Crystal record: Co6SnGeC2 (P4/mmm)

Co6SnGeC2 was modelled from Mn6SnGeC2 (P4/mmm; itself made from Mn3SnC by substitution) by replacing Mn by Co.

VASP relaxed the cell in PBEsol, with PBE PAW potentials (C, Co, Ge_d, Sn_d), a 520 eV cutoff, Gaussian smearing of 0.1 eV. A copy was also relaxed with the machine-learned potential PET-OMat-S.

Computing times, on virtual CPUs of a shared server
Method | k-points | One run
PBEsol (VASP) | 9×9×5 | 2.5 min on 12 CPUs
PET-OMat-S | n/a | under 1 s on 1 CPU
One run is the wall time to compute the 10-atom cell from scratch, at fixed geometry with those k-points, plus any analysis of its bands, orbitals and charges, which differs between methods.

A machine-learned potential finds that this structure, once disturbed, distorts and gains at least 17 meV per atom. The density of states is a broadened average over interpolated bands, and can be 20% or more from the value at the Fermi level itself. The formation energy's elemental references include diamond-cubic C. Bulk Co6SnGeC2 was computed with parallel spins. At its relaxed geometry under PBEsol, one antiparallel start ends within 15 meV per magnetic atom, so the true order is left open.

data_Co6SnGeC2
_symmetry_space_group_name_H-M 'P4/mmm'
_symmetry_Int_Tables_number 123
_cell_length_a 3.734
_cell_length_b 3.734
_cell_length_c 7.518
_cell_angle_alpha 90
_cell_angle_beta 90
_cell_angle_gamma 90
loop_
_atom_site_label
_atom_site_fract_x
_atom_site_fract_y
_atom_site_fract_z
C1 0.5 0.5 0.2506
Co1 0 0.5 0.2289
Co2 0.5 0.5 0
Co3 0.5 0.5 0.5
Ge1 0 0 0
Sn1 0 0 0.5

Formation energy (eV/atom): PBEsol gives −0.068, PET-OMat-S gives −0.001
Spin moment per atom (μB): PBEsol gives 0.17
Volume per atom (Å³): PBEsol gives 10.48, PET-OMat-S gives 10.90
Bulk modulus (GPa): PET-OMat-S gives 208
Density of states at E_F (states/eV per atom): PBEsol gives 0.87

It has no band gap in PBEsol, and the states at the Fermi level are mainly Co d.

At 0 K, PET-OMat-S finds it unstable, with imaginary vibration at the zone centre (down to 69i cm⁻¹).